Relaxed structures: KZnF3

Superlattices of KZnF3 and KCdF3 were built with (001) interfaces. Each has n planes of Zn and then n of Cd, and n was varied. Each stands free: its atoms and lattice relaxed, so the two kinds of layer share one in-plane lattice. The two pure crystals are given unstrained, in the same structure.

K2ZnCdF6 (P4/mmm), 2 + 2 superlattice, unstable to distortion according to a learned potential, relaxed in PBEsol (Quantum ESPRESSO):
{"group": "P4/mmm", "cell": {"a": 4.258, "c": 16.786}, "sites": [["Cd", "2h", 0.5, 0.5, 0.1331], ["F", "1c", 0.5, 0.5, 0], ["F", "1d", 0.5, 0.5, 0.5], ["F", "2h", 0.5, 0.5, 0.2676], ["F", "4i", 0, 0.5, 0.133], ["F", "4i", 0, 0.5, 0.3834], ["K", "1a", 0, 0, 0], ["K", "1b", 0, 0, 0.5], ["K", "2g", 0, 0, 0.2688], ["Zn", "2h", 0.5, 0.5, 0.3832]]}
